Relaxed structures: TaV2Mn3

One point defect at a time was put into TaV2Mn3: Mn-on-V antisite; V-on-Mn antisite (next to 6 Mn and 8 V); B interstitial. The perfect cell has 24 atoms. Its lattice was held, and the atoms relaxed.

A neutral Mn-on-V antisite in TaV2Mn3 (P4/mmm), 24-atom cell, spin-polarized, relaxed in r2SCAN (doubtful):
{"group": "I4mm", "cell": {"a": 5.848, "c": 17.547}, "sites": [["Mn", "2a", 0, 0, 0.1659], ["Mn", "8c", 0.2455, 0.2455, 0.5878], ["Mn", "8c", 0.2465, 0.2465, 0.7508], ["Mn", "8c", 0.2498, 0.2498, 0.9113], ["Ta", "2a", 0, 0, 0.0041], ["Ta", "2a", 0, 0, 0.4998], ["Ta", "4b", 0, 0.5, 0.0008], ["V", "2a", 0, 0, 0.3295], ["V", "2a", 0, 0, 0.6669], ["V", "2a", 0, 0, 0.8335], ["V", "4b", 0, 0.5, 0.167], ["V", "4b", 0, 0.5, 0.3326]]}

A neutral Mn-on-V antisite in TaV2Mn3 (P4/mmm), 24-atom cell, spin-polarized, relaxed in PBEsol:
{"group": "I4mm", "cell": {"a": 5.81, "c": 17.455}, "sites": [["Mn", "2a", 0, 0, 0.1698], ["Mn", "8c", 0.2488, 0.2488, 0.5903], ["Mn", "8c", 0.2494, 0.2494, 0.91], ["Mn", "8c", 0.2495, 0.2495, 0.7498], ["Ta", "2a", 0, 0, 0.0024], ["Ta", "2a", 0, 0, 0.4981], ["Ta", "4b", 0, 0.5, 0.0002], ["V", "2a", 0, 0, 0.3278], ["V", "2a", 0, 0, 0.6695], ["V", "2a", 0, 0, 0.8319], ["V", "4b", 0, 0.5, 0.1696], ["V", "4b", 0, 0.5, 0.3303]]}

A neutral Mn-on-V antisite in TaV2Mn3 (P4/mmm), 24-atom cell, spin-polarized, relaxed in r2SCAN+rVV10 (doubtful):
{"group": "I4mm", "cell": {"a": 5.833, "c": 17.507}, "sites": [["Mn", "2a", 0, 0, 0.1661], ["Mn", "8c", 0.2456, 0.2456, 0.5879], ["Mn", "8c", 0.2464, 0.2464, 0.7508], ["Mn", "8c", 0.2498, 0.2498, 0.9112], ["Ta", "2a", 0, 0, 0.004], ["Ta", "2a", 0, 0, 0.4996], ["Ta", "4b", 0, 0.5, 0.0008], ["V", "2a", 0, 0, 0.3293], ["V", "2a", 0, 0, 0.6671], ["V", "2a", 0, 0, 0.8334], ["V", "4b", 0, 0.5, 0.1672], ["V", "4b", 0, 0.5, 0.3325]]}

A neutral V-on-Mn antisite (next to 6 Mn and 8 V) in TaV2Mn3 (P4/mmm), 24-atom cell, relaxed in r2SCAN:
{"group": "I4/mmm", "cell": {"a": 5.848, "c": 17.547}, "sites": [["Mn", "2a", 0, 0, 0], ["Mn", "4c", 0, 0.5, 0], ["Mn", "4e", 0, 0, 0.1604], ["Mn", "4e", 0, 0, 0.3383], ["Mn", "8g", 0, 0.5, 0.1612], ["Ta", "8f", 0.25, 0.25, 0.25], ["V", "2b", 0, 0, 0.5], ["V", "16m", 0.2482, 0.2482, 0.0812]]}

A neutral V-on-Mn antisite (next to 6 Mn and 8 V) in TaV2Mn3 (P4/mmm), 24-atom cell, relaxed in PBEsol:
{"group": "I4/mmm", "cell": {"a": 5.81, "c": 17.455}, "sites": [["Mn", "2a", 0, 0, 0], ["Mn", "4c", 0, 0.5, 0], ["Mn", "4e", 0, 0, 0.1597], ["Mn", "4e", 0, 0, 0.3387], ["Mn", "8g", 0, 0.5, 0.1608], ["Ta", "8f", 0.25, 0.25, 0.25], ["V", "2b", 0, 0, 0.5], ["V", "16m", 0.2484, 0.2484, 0.081]]}

A neutral V-on-Mn antisite (next to 6 Mn and 8 V) in TaV2Mn3 (P4/mmm), 24-atom cell, relaxed in r2SCAN+rVV10:
{"group": "I4/mmm", "cell": {"a": 5.833, "c": 17.507}, "sites": [["Mn", "2a", 0, 0, 0], ["Mn", "4c", 0, 0.5, 0], ["Mn", "4e", 0, 0, 0.1604], ["Mn", "4e", 0, 0, 0.3383], ["Mn", "8g", 0, 0.5, 0.1612], ["Ta", "8f", 0.25, 0.25, 0.25], ["V", "2b", 0, 0, 0.5], ["V", "16m", 0.2482, 0.2482, 0.0812]]}

A neutral B interstitial in TaV2Mn3 (P4/mmm), 24-atom cell, relaxed in r2SCAN:
{"group": "I4/mmm", "cell": {"a": 5.848, "c": 17.547}, "sites": [["B", "2b", 0, 0, 0.5], ["Mn", "4d", 0, 0.5, 0.25], ["Mn", "4e", 0, 0, 0.0908], ["Mn", "4e", 0, 0, 0.2485], ["Mn", "4e", 0, 0, 0.3965], ["Mn", "8g", 0, 0.5, 0.0913], ["Ta", "8h", 0.244, 0.244, 0], ["V", "16m", 0.2475, 0.2475, 0.1706]]}

A neutral B interstitial in TaV2Mn3 (P4/mmm), 24-atom cell, relaxed in PBEsol:
{"group": "I4/mmm", "cell": {"a": 5.81, "c": 17.455}, "sites": [["B", "2b", 0, 0, 0.5], ["Mn", "4d", 0, 0.5, 0.25], ["Mn", "4e", 0, 0, 0.0917], ["Mn", "4e", 0, 0, 0.2484], ["Mn", "4e", 0, 0, 0.3956], ["Mn", "8g", 0, 0.5, 0.092], ["Ta", "8h", 0.2438, 0.2438, 0], ["V", "16m", 0.2474, 0.2474, 0.1706]]}

A neutral B interstitial in TaV2Mn3 (P4/mmm), 24-atom cell, relaxed in r2SCAN+rVV10:
{"group": "I4/mmm", "cell": {"a": 5.833, "c": 17.507}, "sites": [["B", "2b", 0, 0, 0.5], ["Mn", "4d", 0, 0.5, 0.25], ["Mn", "4e", 0, 0, 0.0909], ["Mn", "4e", 0, 0, 0.2485], ["Mn", "4e", 0, 0, 0.3964], ["Mn", "8g", 0, 0.5, 0.0913], ["Ta", "8h", 0.2439, 0.2439, 0], ["V", "16m", 0.2475, 0.2475, 0.1706]]}
